Cubic TiNiGe from first principles

The starting structure is that of TiPtSi (F-43m), with Si replaced by Ge and Pt replaced by Ni.

VASP relaxed the cell in PBEsol, with PBE PAW potentials (Ti_sv, Ni, Ge_d), a 500 eV cutoff, Gaussian smearing of 0.02 eV. That geometry also served for G0W0@LDA (ABINIT). A copy was also relaxed with the machine-learned potential MACE-MPA-0 and r2SCAN (GPAW).

The G0W0@LDA gap is rough, as its k-mesh is coarse. The properties listed below are for a state with no moment on Ni. A static permittivity above about 25 can be sensitive to the pseudopotential for Ti. Programs then differ by 10 to 40%, and two that agree can share an error.

Property | PBEsol | G0W0@LDA | MACE-MPA-0 | r2SCAN
Band gap (eV) | 0.65 | 0.98 | n/a | 0.76
Formation energy (eV/atom) | −0.743 | n/a | −0.628 | −0.756
Volume per atom (Å³) | 14.57 | n/a | 15.15 | 14.78
Mean static permittivity | 27.8 | n/a | n/a | n/a
Bulk modulus (GPa) | 160 | n/a | 139 | 162
Harmonic-mean electron mass (m_e) | 0.880 | n/a | n/a | 0.940
Harmonic-mean hole mass (m_e) | 0.90 | n/a | n/a | 0.80

In PBEsol the gap is indirect; the valence edge is mainly Ti d; the conduction edge is mainly Ni d and Ti d.

A sample of this composition has been made, with a cell that fits Pnma (quoted by Wu et al., 2019).

At 0 K, PBEsol finds no imaginary vibration at the zone centre.

The crystal is cubic (F-43m). Its primitive cell in POSCAR format:
TiNiGe
1.0
0 2.7958 2.7958
2.7958 0 2.7958
2.7958 2.7958 0
Ti Ni Ge
1 1 1
Direct
0.5 0.5 0.5
0.25 0.25 0.25
0 0 0

Computing times, on virtual CPUs of a shared server
Method | k-points | One run
PBEsol (VASP) | 8×8×8 | not given
r2SCAN (GPAW) | 8×8×8 | 53 s on 2 CPUs
G0W0@LDA (ABINIT) | 4×4×4 | not given
MACE-MPA-0 | n/a | under 1 s on 1 CPU
One run is the wall time to compute the 3-atom cell from scratch, at fixed geometry with those k-points, plus any analysis of its bands, orbitals and charges, which differs between methods.